Relaxed structures: ScPt2In

In ScPt2In, every Sc atom was replaced by Mg, Y or Zr. Each began in the structure of ScPt2In, and the atoms and the lattice relaxed within its symmetry.

ScPt2In (Fm-3m), relaxed in mBEEF (VASP):
{"group": "Fm-3m", "cell": {"a": 6.52}, "sites": [["In", "4b", 0, 0, 0.5], ["Pt", "8c", 0.25, 0.25, 0.25], ["Sc", "4a", 0, 0, 0]]}

MgPt2In (Fm-3m), unstable to distortion according to a learned potential, relaxed in PBEsol (VASP):
{"group": "Fm-3m", "cell": {"a": 6.409}, "sites": [["In", "4b", 0, 0, 0.5], ["Mg", "4a", 0, 0, 0], ["Pt", "8c", 0.25, 0.25, 0.25]]}

MgPt2In (Fm-3m), unstable to distortion according to a learned potential, relaxed in mBEEF (VASP):
{"group": "Fm-3m", "cell": {"a": 6.381}, "sites": [["In", "4b", 0, 0, 0.5], ["Mg", "4a", 0, 0, 0], ["Pt", "8c", 0.25, 0.25, 0.25]]}

YPt2In (Fm-3m), unstable to distortion according to a learned potential, relaxed in PBEsol (VASP):
{"group": "Fm-3m", "cell": {"a": 6.708}, "sites": [["In", "4b", 0, 0, 0.5], ["Pt", "8c", 0.25, 0.25, 0.25], ["Y", "4a", 0, 0, 0]]}

YPt2In (Fm-3m), unstable to distortion according to a learned potential, relaxed in mBEEF (VASP):
{"group": "Fm-3m", "cell": {"a": 6.726}, "sites": [["In", "4b", 0, 0, 0.5], ["Pt", "8c", 0.25, 0.25, 0.25], ["Y", "4a", 0, 0, 0]]}

ZrPt2In (Fm-3m), unstable to distortion according to a learned potential, relaxed in mBEEF (VASP):
{"group": "Fm-3m", "cell": {"a": 6.568}, "sites": [["In", "4b", 0, 0, 0.5], ["Pt", "8c", 0.25, 0.25, 0.25], ["Zr", "4a", 0, 0, 0]]}

YPt2In (Fm-3m), held on the lattice of ScPt2In, relaxed in r2SCAN (VASP):
{"group": "Fm-3m", "cell": {"a": 6.557}, "sites": [["In", "4b", 0, 0, 0.5], ["Pt", "8c", 0.25, 0.25, 0.25], ["Y", "4a", 0, 0, 0]]}

YPt2In (Fm-3m), held on the lattice of ScPt2In, relaxed in PBEsol (VASP):
{"group": "Fm-3m", "cell": {"a": 6.509}, "sites": [["In", "4b", 0, 0, 0.5], ["Pt", "8c", 0.25, 0.25, 0.25], ["Y", "4a", 0, 0, 0]]}

YPt2In (Fm-3m), held on the lattice of ScPt2In, relaxed in mBEEF (VASP):
{"group": "Fm-3m", "cell": {"a": 6.52}, "sites": [["In", "4b", 0, 0, 0.5], ["Pt", "8c", 0.25, 0.25, 0.25], ["Y", "4a", 0, 0, 0]]}
